Relaxed structures: Fe9Al2Ga

The Al and Ga atoms of Fe9Al2Ga were arranged in different patterns on the sites that they share. All patterns used one cell of 24 atoms with 6 of these sites, and the atoms and the lattice relaxed.

Fe9Al2Ga (C2/m), Immm order, spin-polarized, relaxed in PBEsol:
{"group": "C2/m", "cell": {"a": 6.934, "b": 12.018, "c": 4.006, "beta": 125.29}, "sites": [["Al", "4h", 0, 0.1666, 0.5], ["Fe", "2a", 0, 0, 0], ["Fe", "4g", 0, 0.332, 0], ["Fe", "4i", 0.2493, 0.5, 0.2492], ["Fe", "8j", 0.2496, 0.3336, 0.7496], ["Ga", "2d", 0, 0.5, 0.5]]}
